SmCo4Cd2 (Fmmm)

The starting structure is that of CaNi4Sn2 (I4/mcm), with Ca replaced by Sm, Ni replaced by Co, and Sn replaced by Cd.

VASP relaxed the atoms and the lattice in PBE, with PBE PAW potentials (Co, Cd, Sm_3), a 520 eV cutoff, Gaussian smearing of 0.1 eV and 4×4×3 k-points along the computed cell's own vectors. The spins are collinear and spin–orbit coupling is left out, so no moment has an orbital part. An atom's moment is the part within a sphere round it, so the atoms' moments needn't add up to the cell's. In a test, such moments on V to Ni lay typically 0.2 to 0.4 μB from measured ordered moments. In a test, a search of spin orders like the one below ended with antiparallel spins for three in four known antiferromagnets, and with parallel ones for seven in eight ferromagnets.

Computing times, on virtual CPUs of a shared server
Method | k-points | Work | Runs | Total CPU time
PBE (VASP) | 4×4×3 | 1 cell of 28 atoms, relaxed | 8 | 8.8 h
A total includes any relaxation, mostly from another method's geometry, and further runs for band edges, spin states, other properties or references, whose cells and meshes can differ.

The relaxed crystal lies within 0.1 Å of the higher symmetry I4/mcm. In a test of crystals so near a higher symmetry, about one in twenty had stopped over 1 meV per atom short of its minimum. The 4f electrons of Sm are frozen in the core, as in Sm³⁺, so no computed moment includes theirs. By Hund's rules the free ion has 0.71 μB, from spin and orbit together, and a crystal's field can lower that. The PBE formation energy is against the pure elements, each relaxed by the same method, and has no fitted corrections. In a test on known compounds, such values lay typically 0.05 eV per atom from measured enthalpies, and over 0.18 in one case of ten.

Net spin moment of the 28-atom cell, without the 4f electrons of Sm: PBE gives 0.00 μB
Formation energy: PBE gives 0.129 eV/atom
Volume: PBE gives 17.27 Å³ per atom

In PBE the state given has antiparallel spins that cancel, and no gap or one of under 0.1 eV. Its spins started with sizes of 2.5 μB on Co. The cell was doubled to hold this order. The crystal was first relaxed from a start with parallel spins, and two other patterns of signs were then tried at that geometry. The lower lay 7 meV per atom of Co below the first state, so it was relaxed in its turn and is the one given. The first had parallel spins, with a net moment of 22.24 μB for this cell. So small a difference leaves the true order open. The relaxation kept the symmetry of the atoms and their starting spins. Any distortions of under 0.02 Å were then averaged out. The crystal started in the space group I4/mcm and ended in Fmmm. That change may belong to this one state at 0 K, and need not be seen in a sample.

As the formation energy is positive, the crystal is unstable against its elements in this method.

The crystal is orthorhombic (Fmmm). Its 28-atom cell in extended XYZ format, in Å:
28
Lattice="-3.9334 3.9334 3.9408 3.9334 -3.9334 3.9408 7.7978 7.7978 0" pbc="T T T"
Co 2.977 0.922 6.589
Co 2.996 -0.937 2.673
Co 4.836 0.902 2.673
Co 4.836 0.902 5.208
Co 2.996 -0.937 5.208
Co 0.922 2.977 2.648
Co 2.977 0.922 1.293
Co 0.922 2.977 5.233
Co 6.876 4.821 2.648
Co 2.962 6.895 2.673
Co 4.801 8.735 2.673
Co 4.801 8.735 5.208
Co 2.962 6.895 5.208
Co 4.821 6.876 6.589
Co 6.876 4.821 5.233
Co 4.821 6.876 1.293
Cd 2.509 1.39 3.941
Cd -1.399 2.534 3.941
Cd 1.364 5.298 3.941
Cd 5.323 -1.424 3.941
Cd 2.475 9.222 3.941
Cd 6.433 2.5 3.941
Cd 9.197 5.263 3.941
Cd 5.289 6.408 3.941
Sm 0 0 5.911
Sm 0 0 1.97
Sm 3.899 3.899 1.97
Sm 3.899 3.899 5.911

Spin moments in μB, without the 4f electrons of Sm, in the same order of atoms:
PBE: 1.49 1.48 1.48 1.48 1.48 1.49 1.49 1.49 −1.49 −1.48 −1.48 −1.48 −1.48 −1.49 −1.49 −1.49 −0.04 −0.02 −0.02 −0.04 0.04 0.02 0.02 0.04 0.00 0.00 0.00 0.00